Crystal record: Sc3In2Al3N8 (R3m)

The starting structure is that of ScN (Fm-3m), with 3/8 of the Sc replaced by Al and 1/4 of the Sc replaced by In in one ordered arrangement.

Method
The geometry is from r2SCAN (our DFT code, 500 eV cutoff) under symmetry constraints. Values from PBEsol (our DFT code), the machine-learned potential SevenNet-0 and the hybrid HSE06 (our DFT code) follow a separate relaxation.

Computing times, on virtual CPUs of a shared AMD EPYC server
Method | k-points | One run
r2SCAN (our DFT code) | 9×9×9 | 2.1 min on 2 CPUs
PBEsol (our DFT code) | 9×9×9 | 2.4 min on 1 CPU
rMS-RPBEl (VASP) | 9×9×9 | not given
r2SCAN+D3(BJ) (our DFT code) | 9×9×9 | 2 min on 1 CPU
HSE06 (our DFT code) | 4×4×4 | 83 s on 2 CPUs
HISS (our DFT code) | 4×4×4 | 77 s on 2 CPUs
SevenNet-0 | n/a | under 1 s on 1 CPU
One run is the wall time to compute the 16-atom cell from scratch, at fixed geometry with those k-points, plus any analysis of its bands, orbitals and charges, which differs between methods. Semilocal runs correct the energies, forces and stresses of HSE06 (our DFT code) and HISS (our DFT code) for a coarse k-mesh, and a single run's time leaves them out.

Structure
The crystal is trigonal (R3m). Its primitive cell in fractional coordinates:
a, b, c = 3.1, 3.1, 20.326 Å; α, β, γ = 94.37°, 90°, 60°
N 0.6927 0.6145 0.9218
N 0.0688 0.8624 0.7936
N 0.4397 0.1207 0.681
N 0.8109 0.3782 0.5673
N 0.1817 0.6366 0.4548
N 0.5583 0.8833 0.325
N 0.9343 0.1313 0.197
N 0.3135 0.3729 0.0594
Al 0.7539 0.4922 0.7382
Al 0.1253 0.7495 0.6242
Al 0.4966 0.0068 0.5102
Sc 0.3805 0.2391 0.8586
Sc 0.87 0.26 0.39
Sc 0.2467 0.5067 0.26
In 0.0031 0.9939 0.9908
In 0.624 0.752 0.128

Sc has 6 N at 2.20 to 2.22 Å; Al has 6 N at 2.11 to 2.13 Å; In has 6 N at 2.27 Å.

Properties
Property | Method and value
Formation energy (eV/atom) | r2SCAN gives −1.222, PBEsol gives −1.129, SevenNet-0 gives −1.027, HSE06 gives −1.097
Bulk modulus (GPa) | PBEsol gives 217, SevenNet-0 gives 213
Shear modulus (GPa) | PBEsol gives 136, SevenNet-0 gives 85

Stability
At 0 K, PBEsol finds no imaginary vibration at the zone centre.